Relaxed structures: K3Ta2NbO9

One point defect at a time was put into K3Ta2NbO9: O vacancy (next to 2 Ta); Ta vacancy. The perfect cell has 30 atoms. Its lattice was held, and the atoms relaxed.

A neutral O vacancy (next to 2 Ta) in K3Ta2NbO9 (P-3m1), 30-atom cell, spin-polarized, relaxed in PBE (VASP):
{"group": "C2/m", "cell": {"a": 9.866, "b": 5.696, "c": 13.952, "beta": 90.0}, "sites": [["K", "2a", 0, 0, 0], ["K", "2c", 0, 0, 0.5], ["K", "4i", 0.1618, 0.5, 0.1683], ["K", "4i", 0.1699, 0.5, 0.6643], ["Nb", "4i", 0.0073, 0, 0.7446], ["O", "2d", 0, 0.5, 0.5], ["O", "4e", 0.25, 0.25, 0], ["O", "4f", 0.25, 0.25, 0.5], ["O", "4i", 0.1631, 0, 0.168], ["O", "4i", 0.1717, 0, 0.6692], ["O", "8j", 0.0786, 0.2488, 0.3335], ["O", "8j", 0.0829, 0.2544, 0.8376], ["Ta", "4i", 0.164, 0.5, 0.4181], ["Ta", "4i", 0.1816, 0.5, 0.9081]]}

A neutral Ta vacancy in K3Ta2NbO9 (P-3m1), 30-atom cell, spin-polarized, relaxed in PBE (VASP):
29
Lattice="5.696 0 0 -2.848 4.9329 0 0 0 13.9518" pbc="T T T"
O 2.848 0.324 0.018
O 1.704 2.305 0.018
O 3.992 2.305 0.018
K 0 0 0.114
K 2.848 1.644 2.31
O 0 1.561 2.442
O -1.496 4.152 2.442
O 1.496 4.152 2.442
Nb 0 0 3.507
K 0 3.289 4.524
O 1.437 0.83 4.765
O 4.259 0.83 4.765
O 2.848 3.274 4.765
Ta 2.848 1.644 5.782
K 0 0 6.944
O -1.423 2.467 7.029
O 1.423 2.467 7.029
O 0 4.932 7.029
Ta 0 3.289 8.048
K 2.848 1.644 9.192
O 0 1.651 9.296
O -1.418 4.107 9.296
O 1.418 4.107 9.296
Nb 0 0 10.283
O 1.381 0.797 11.555
O 4.315 0.797 11.555
O 2.848 3.338 11.555
K 0 3.289 11.748
Ta 2.848 1.644 12.442
